Relaxed structures: BaNiS2

A uniaxial stress strained BaNiS2 along [001]. Positive strain is tensile. The atoms and the rest of the lattice relaxed, so that the only stress is the imposed one.

BaNiS2 (P4/nmm), relaxed in PBE (GPAW):
{"group": "P4/nmm", "origin": 2, "cell": {"a": 4.422, "c": 8.984}, "sites": [["Ba", "2c", 0.25, 0.25, 0.1976], ["Ni", "2c", 0.25, 0.25, 0.5849], ["S", "2b", 0.25, 0.75, 0.5], ["S", "2c", 0.25, 0.25, 0.8422]]}

BaNiS2 (P4/nmm), relaxed in r2SCAN (GPAW):
{"group": "P4/nmm", "origin": 2, "cell": {"a": 4.415, "c": 8.942}, "sites": [["Ba", "2c", 0.25, 0.25, 0.1972], ["Ni", "2c", 0.25, 0.25, 0.5828], ["S", "2b", 0.25, 0.75, 0.5], ["S", "2c", 0.25, 0.25, 0.8413]]}

BaNiS2 (P4/nmm), relaxed in WC (SIESTA):
{"group": "P4/nmm", "origin": 2, "cell": {"a": 4.356, "c": 8.786}, "sites": [["Ba", "2c", 0.25, 0.25, 0.2014], ["Ni", "2c", 0.25, 0.25, 0.5877], ["S", "2b", 0.25, 0.75, 0.5], ["S", "2c", 0.25, 0.25, 0.8462]]}

BaNiS2 (P4/nmm), -1% uniaxial strain along [001], relaxed in PBE (GPAW):
{"group": "P4/nmm", "origin": 2, "cell": {"a": 4.428, "c": 8.894}, "sites": [["Ba", "2c", 0.25, 0.25, 0.1975], ["Ni", "2c", 0.25, 0.25, 0.585], ["S", "2b", 0.25, 0.75, 0.5], ["S", "2c", 0.25, 0.25, 0.8433]]}

BaNiS2 (P4/nmm), -1% uniaxial strain along [001], relaxed in WC (SIESTA):
{"group": "P4/nmm", "origin": 2, "cell": {"a": 4.362, "c": 8.699}, "sites": [["Ba", "2c", 0.25, 0.25, 0.2012], ["Ni", "2c", 0.25, 0.25, 0.5875], ["S", "2b", 0.25, 0.75, 0.5], ["S", "2c", 0.25, 0.25, 0.8472]]}

BaNiS2 (P4/nmm), +1% uniaxial strain along [001], relaxed in PBE (GPAW):
{"group": "P4/nmm", "origin": 2, "cell": {"a": 4.417, "c": 9.074}, "sites": [["Ba", "2c", 0.25, 0.25, 0.1979], ["Ni", "2c", 0.25, 0.25, 0.5848], ["S", "2b", 0.25, 0.75, 0.5], ["S", "2c", 0.25, 0.25, 0.841]]}

BaNiS2 (P4/nmm), +1% uniaxial strain along [001], relaxed in WC (SIESTA):
{"group": "P4/nmm", "origin": 2, "cell": {"a": 4.35, "c": 8.874}, "sites": [["Ba", "2c", 0.25, 0.25, 0.202], ["Ni", "2c", 0.25, 0.25, 0.5878], ["S", "2b", 0.25, 0.75, 0.5], ["S", "2c", 0.25, 0.25, 0.8452]]}

BaNiS2 (P4/nmm), +2% uniaxial strain along [001], relaxed in PBE (GPAW):
{"group": "P4/nmm", "origin": 2, "cell": {"a": 4.412, "c": 9.164}, "sites": [["Ba", "2c", 0.25, 0.25, 0.1984], ["Ni", "2c", 0.25, 0.25, 0.5846], ["S", "2b", 0.25, 0.75, 0.5], ["S", "2c", 0.25, 0.25, 0.8397]]}

BaNiS2 (P4/nmm), +2% uniaxial strain along [001], relaxed in r2SCAN (GPAW):
{"group": "P4/nmm", "origin": 2, "cell": {"a": 4.405, "c": 9.12}, "sites": [["Ba", "2c", 0.25, 0.25, 0.1979], ["Ni", "2c", 0.25, 0.25, 0.5824], ["S", "2b", 0.25, 0.75, 0.5], ["S", "2c", 0.25, 0.25, 0.839]]}

BaNiS2 (P4/nmm), +2% uniaxial strain along [001], relaxed in WC (SIESTA):
{"group": "P4/nmm", "origin": 2, "cell": {"a": 4.345, "c": 8.962}, "sites": [["Ba", "2c", 0.25, 0.25, 0.2024], ["Ni", "2c", 0.25, 0.25, 0.5879], ["S", "2b", 0.25, 0.75, 0.5], ["S", "2c", 0.25, 0.25, 0.844]]}

BaNiS2 (P4/nmm), +2% uniaxial strain along [001], other dimensions held, relaxed in PBE (GPAW):
{"group": "P4/nmm", "origin": 2, "cell": {"a": 4.422, "c": 9.164}, "sites": [["Ba", "2c", 0.25, 0.25, 0.1984], ["Ni", "2c", 0.25, 0.25, 0.5843], ["S", "2b", 0.25, 0.75, 0.5], ["S", "2c", 0.25, 0.25, 0.8394]]}

BaNiS2 (P4/nmm), +2% uniaxial strain along [001], other dimensions held, relaxed in WC (SIESTA):
{"group": "P4/nmm", "origin": 2, "cell": {"a": 4.356, "c": 8.962}, "sites": [["Ba", "2c", 0.25, 0.25, 0.2025], ["Ni", "2c", 0.25, 0.25, 0.5876], ["S", "2b", 0.25, 0.75, 0.5], ["S", "2c", 0.25, 0.25, 0.8435]]}
